Relaxed structures: SiO2

One point defect at a time was put into SiO2: O vacancy (site 1 of 3); O vacancy (site 2 of 3); Si vacancy. The perfect cell has 36 atoms. Its lattice was held, and the atoms relaxed.

A neutral O vacancy (site 1 of 3) in SiO2 (Imma), 36-atom cell, relaxed in PBE:
{"group": "Imm2", "cell": {"a": 9.668, "b": 15.86, "c": 8.936}, "sites": [["O", "2b", 0, 0.5, 0.3382], ["O", "4c", 0.2266, 0, 0.7546], ["O", "4d", 0, 0.1846, 0.3553], ["O", "4d", 0, 0.3254, 0.6356], ["O", "8e", 0.1721, 0.0838, 0.5058], ["O", "8e", 0.1931, 0.4165, 0.4953], ["O", "8e", 0.2146, 0.2495, 0.504], ["O", "8e", 0.2475, 0.34, 0.7539], ["Si", "4c", 0.1286, 0, 0.6036], ["Si", "4c", 0.1632, 0.5, 0.3938], ["Si", "8e", 0.1605, 0.1692, 0.405], ["Si", "8e", 0.1641, 0.333, 0.5966]]}

A neutral O vacancy (site 2 of 3) in SiO2 (Imma), 36-atom cell, relaxed in PBE:
{"group": "C2", "cell": {"a": 18.204, "b": 9.668, "c": 8.936, "beta": 119.4}, "sites": [["O", "2a", 0, 0.3642, 0], ["O", "2a", 0, 0.9647, 0], ["O", "2b", 0, 0.8848, 0.5], ["O", "4c", 0.0685, 0.4079, 0.7999], ["O", "4c", 0.072, 0.6643, 0.6979], ["O", "4c", 0.085, 0.9071, 0.8417], ["O", "4c", 0.0861, 0.1629, 0.9467], ["O", "4c", 0.1556, 0.4672, 0.639], ["O", "4c", 0.1664, 0.8691, 0.671], ["O", "4c", 0.1668, 0.3757, 0.1464], ["O", "4c", 0.1717, 0.9605, 0.1741], ["O", "4c", 0.2451, 0.4259, 0.4843], ["O", "4c", 0.2471, 0.1716, 0.3784], ["Si", "4c", 0.0674, 0.5006, 0.6436], ["Si", "4c", 0.0805, 0.3288, 0.9728], ["Si", "4c", 0.081, 0.8304, 0.6773], ["Si", "4c", 0.0862, 0.9997, 0.9936], ["Si", "4c", 0.2451, 0.5057, 0.6445], ["Si", "4c", 0.2473, 0.3352, 0.3336]]}

A neutral Si vacancy in SiO2 (Imma), 36-atom cell, spin-polarized, relaxed in PBE:
35
Lattice="0 8.9359 0 -9.6684 0 0 -4.8342 -4.468 7.9299" pbc="T T T"
O -2.269 1.144 0.032
Si -3.922 1.421 0.037
Si -5.646 7.604 0.029
O -7.224 8.033 0.074
O -10.293 2.16 1.406
O -5.269 6.76 1.377
O -9.261 6.97 1.411
O -4.341 2.11 1.451
O -9.799 4.603 2.492
O -4.989 4.388 2.561
O -7.333 5.557 2.578
Si -5.729 5.822 2.635
Si -8.911 5.951 2.639
Si -4.074 3.071 2.738
Si -10.592 3.198 2.67
O -2.512 3.529 2.811
O -10.034 2.436 4.013
O -5.313 6.539 4.037
O -9.268 -2.273 4.059
O -4.481 2.276 4.11
O -12.014 0.981 5.025
O -7.235 -0.992 5.237
O -4.738 -0.136 5.208
O -9.581 0.088 5.228
Si -10.466 1.435 5.237
Si -5.68 -1.452 5.312
Si -8.822 -1.333 5.313
Si -3.928 1.26 5.261
O -10.225 2.207 6.647
O -5.396 -2.277 6.737
O -9.185 -2.094 6.71
O -13.772 1.854 6.771
O -4.96 4.099 7.149
Si -13.604 3.045 7.885
O -9.546 4.465 7.857
